Relaxed structures: Ba2MnCrO6

In Ba2MnCrO6, every Mn atom was replaced by Mg, V or Ni. Each began in the structure of Ba2MnCrO6, and the atoms and the lattice relaxed within its symmetry.

Ba2MnCrO6 (P4/mmm), spin-polarized, not the ground state, unstable to distortion according to a learned potential, relaxed in PBEsol (VASP):
{"group": "P4/mmm", "cell": {"a": 3.895, "c": 7.834}, "sites": [["Ba", "2g", 0, 0, 0.2467], ["Cr", "1d", 0.5, 0.5, 0.5], ["Mn", "1c", 0.5, 0.5, 0], ["O", "2e", 0, 0.5, 0.5], ["O", "2f", 0, 0.5, 0], ["O", "2h", 0.5, 0.5, 0.2527]]}
